Relaxed structures: Ga5P4Sb

In Ga5P4Sb, one P atom in 16 (site 2 of 4) was replaced by Si or As. All runs used one cell of 40 atoms, in which the atoms and the lattice relaxed.

Ga5P4Sb (R3m), relaxed in SG4 (VASP):
{"group": "R3m", "cell": {"a": 3.93, "c": 48.192}, "sites": [["Ga", "3a", 0, 0, 0.2], ["Ga", "3a", 0, 0, 0.4058], ["Ga", "3a", 0, 0, 0.5973], ["Ga", "3a", 0, 0, 0.8027], ["Ga", "3a", 0, 0, 0.9945], ["P", "3a", 0, 0, 0.2488], ["P", "3a", 0, 0, 0.454], ["P", "3a", 0, 0, 0.6462], ["P", "3a", 0, 0, 0.8515], ["Sb", "3a", 0, 0, 0.0492]]}

Si substituting for P (site 2 of 4) in Ga5P4Sb (R3m), 1 in 16, spin-polarized, relaxed in r2SCAN (VASP):
{"group": "R3m", "cell": {"a": 7.87, "c": 48.876}, "sites": [["Ga", "3a", 0, 0, 0.0929], ["Ga", "3a", 0, 0, 0.3005], ["Ga", "3a", 0, 0, 0.5064], ["Ga", "3a", 0, 0, 0.6966], ["Ga", "3a", 0, 0, 0.9022], ["Ga", "9b", 0.0031, 0.5016, 0.0935], ["Ga", "9b", 0.0038, 0.5019, 0.3003], ["Ga", "9b", 0.1671, 0.3341, 0.8389], ["Ga", "9b", 0.1671, 0.3341, 0.2366], ["Ga", "9b", 0.1674, 0.3347, 0.0298], ["P", "3a", 0, 0, 0.0455], ["P", "3a", 0, 0, 0.2517], ["P", "3a", 0, 0, 0.8534], ["P", "9b", 0.0008, 0.5004, 0.0463], ["P", "9b", 0.0008, 0.5004, 0.8543], ["P", "9b", 0.0022, 0.5011, 0.6483], ["P", "9b", 0.1682, 0.3364, 0.5846], ["Sb", "3a", 0, 0, 0.452], ["Sb", "9b", 0.167, 0.334, 0.7842], ["Si", "3a", 0, 0, 0.6485]]}

Si substituting for P (site 2 of 4) in Ga5P4Sb (R3m), 1 in 16, spin-polarized, relaxed in PBEsol (VASP):
{"group": "R3m", "cell": {"a": 7.846, "c": 48.75}, "sites": [["Ga", "3a", 0, 0, 0.0927], ["Ga", "3a", 0, 0, 0.3004], ["Ga", "3a", 0, 0, 0.5066], ["Ga", "3a", 0, 0, 0.6966], ["Ga", "3a", 0, 0, 0.9021], ["Ga", "9b", 0.0033, 0.5017, 0.3002], ["Ga", "9b", 0.0036, 0.5018, 0.0935], ["Ga", "9b", 0.167, 0.3341, 0.2367], ["Ga", "9b", 0.1671, 0.3342, 0.8389], ["Ga", "9b", 0.1674, 0.3348, 0.0297], ["P", "3a", 0, 0, 0.0453], ["P", "3a", 0, 0, 0.2517], ["P", "3a", 0, 0, 0.8534], ["P", "9b", 0.0007, 0.5003, 0.0462], ["P", "9b", 0.001, 0.5005, 0.8545], ["P", "9b", 0.0023, 0.5011, 0.6482], ["P", "9b", 0.1683, 0.3365, 0.5846], ["Sb", "3a", 0, 0, 0.4523], ["Sb", "9b", 0.167, 0.334, 0.7843], ["Si", "3a", 0, 0, 0.6484]]}

As substituting for P (site 2 of 4) in Ga5P4Sb (R3m), 1 in 16, relaxed in r2SCAN (VASP):
{"group": "R3m", "cell": {"a": 7.913, "c": 48.56}, "sites": [["As", "3a", 0, 0, 0.6489], ["Ga", "3a", 0, 0, 0.0946], ["Ga", "3a", 0, 0, 0.2999], ["Ga", "3a", 0, 0, 0.5051], ["Ga", "3a", 0, 0, 0.699], ["Ga", "3a", 0, 0, 0.9018], ["Ga", "9b", 0.0002, 0.5001, 0.9024], ["Ga", "9b", 0.0003, 0.5001, 0.6976], ["Ga", "9b", 0.0015, 0.5007, 0.095], ["Ga", "9b", 0.1669, 0.3338, 0.838], ["Ga", "9b", 0.17, 0.34, 0.6329], ["P", "3a", 0, 0, 0.0464], ["P", "3a", 0, 0, 0.2512], ["P", "3a", 0, 0, 0.8531], ["P", "9b", 0.0004, 0.5002, 0.8537], ["P", "9b", 0.0015, 0.5007, 0.0468], ["P", "9b", 0.1667, 0.3334, 0.9821], ["P", "9b", 0.1674, 0.3347, 0.5842], ["Sb", "3a", 0, 0, 0.451], ["Sb", "9b", 0.1668, 0.3336, 0.7837]]}

As substituting for P (site 2 of 4) in Ga5P4Sb (R3m), 1 in 16, relaxed in PBEsol (VASP):
{"group": "R3m", "cell": {"a": 7.897, "c": 48.416}, "sites": [["As", "3a", 0, 0, 0.1486], ["Ga", "3a", 0, 0, 0.0058], ["Ga", "3a", 0, 0, 0.1988], ["Ga", "3a", 0, 0, 0.4019], ["Ga", "3a", 0, 0, 0.5942], ["Ga", "3a", 0, 0, 0.7998], ["Ga", "9b", 0.0002, 0.5001, 0.1974], ["Ga", "9b", 0.0003, 0.5001, 0.4027], ["Ga", "9b", 0.0017, 0.5009, 0.5947], ["Ga", "9b", 0.167, 0.3339, 0.3386], ["Ga", "9b", 0.1703, 0.3405, 0.1328], ["P", "3a", 0, 0, 0.3532], ["P", "3a", 0, 0, 0.546], ["P", "3a", 0, 0, 0.7511], ["P", "9b", 0.0004, 0.5002, 0.3538], ["P", "9b", 0.0016, 0.5008, 0.5465], ["P", "9b", 0.1668, 0.3335, 0.4819], ["P", "9b", 0.1674, 0.3348, 0.0841], ["Sb", "3a", 0, 0, 0.9514], ["Sb", "9b", 0.1669, 0.3337, 0.284]]}

As substituting for P (site 2 of 4) in Ga5P4Sb (R3m), 1 in 16, relaxed in SG4 (VASP):
{"group": "R3m", "cell": {"a": 7.878, "c": 48.31}, "sites": [["As", "3a", 0, 0, 0.6486], ["Ga", "3a", 0, 0, 0.0941], ["Ga", "3a", 0, 0, 0.2998], ["Ga", "3a", 0, 0, 0.5061], ["Ga", "3a", 0, 0, 0.6988], ["Ga", "3a", 0, 0, 0.9019], ["Ga", "9b", 0.0003, 0.5001, 0.6973], ["Ga", "9b", 0.0003, 0.5002, 0.9028], ["Ga", "9b", 0.002, 0.501, 0.0945], ["Ga", "9b", 0.167, 0.334, 0.8387], ["Ga", "9b", 0.1704, 0.3407, 0.6328], ["P", "3a", 0, 0, 0.0459], ["P", "3a", 0, 0, 0.2511], ["P", "3a", 0, 0, 0.8532], ["P", "9b", 0.0005, 0.5003, 0.8539], ["P", "9b", 0.0017, 0.5009, 0.0464], ["P", "9b", 0.1668, 0.3336, 0.9818], ["P", "9b", 0.1674, 0.3349, 0.5841], ["Sb", "3a", 0, 0, 0.4516], ["Sb", "9b", 0.1669, 0.3337, 0.7841]]}
